Computed properties of RhNiMg2 (P4/mmm)

This crystal was derived from RhNiZn2 (P4/mmm) by replacing Zn by Mg.

How was it computed?
We optimised the atoms and lattice with plane-wave r2SCAN in our DFT code, keeping the symmetry. We then ran RPA@r2SCAN (VASP) on the result. For comparison we relaxed it with the hybrid HSE06 (our DFT code) and PBEsol (our DFT code).

Computing times, on virtual CPUs of a shared AMD EPYC server
Method | k-points | One run
r2SCAN (our DFT code) | 10×10×13 | 36 s on 1 CPU
PBEsol (our DFT code) | 10×10×13 | 29 s on 1 CPU
r2SCAN (our DFT code, second run) | 10×10×13 | 23 s on 1 CPU
HSE06 (our DFT code) | 8×8×11 | 29 s on 4 CPUs
RPA@r2SCAN (VASP) | n/a | not given
One run is the wall time to compute the 4-atom cell from scratch, at fixed geometry with those k-points, plus any analysis of its bands, orbitals and charges, which differs between methods. The RPA's time for a cell covers about twenty starts of its program, on the primitive cell and several k-meshes, which count as one run.

The properties listed below are for a state with no moment on Ni. The RPA's numerical error is about 5 meV per atom in a crystal with a clear gap and 15 in one without, or at times three times that, so it doesn't resolve smaller differences. Its formation energies count from magnetic elements whose own energies can be 0.1 to 0.2 eV per atom off. HSE06 tends to make a metal's bands too wide and its moments too large, so a GGA is often nearer to measurement. The density of states is a broadened average over interpolated bands, and can be 20% or more from the value at the Fermi level itself.

Where are the atoms?
The crystal is tetragonal (P4/mmm). Its primitive cell in POSCAR format:
RhNiMg2
1.0
4.273 0 0
0 4.273 0
0 0 3.1134
Ni Mg Rh
1 2 1
Direct
0 0 0
0 0.5 0.5
0.5 0 0.5
0.5 0.5 0

What does the calculation predict?
Property | r2SCAN | HSE06 | PBEsol | RPA@r2SCAN
Formation energy (eV/atom) | −0.316 | −0.443 | −0.280 | −0.331
Volume per atom (Å³) | 14.21 | 14.20 | 14.12 | n/a
Bulk modulus (GPa) | n/a | 112 | 114 | n/a
Density of states at E_F (states/eV per atom) | 0.40 | 0.28 | 0.41 | n/a
Shear modulus (GPa) | n/a | 63 | 61 | n/a
Debye temperature from elasticity (K) | n/a | 437 | 430 | n/a
Highest phonon at Γ (cm⁻¹) | 344 | 337 | 344 | n/a

It has no band gap in r2SCAN, and the states at the Fermi level are mainly Ni d and Rh d. It has none in HSE06 either.

What is known of its stability?
At 0 K, r2SCAN finds no imaginary vibration at the zone centre.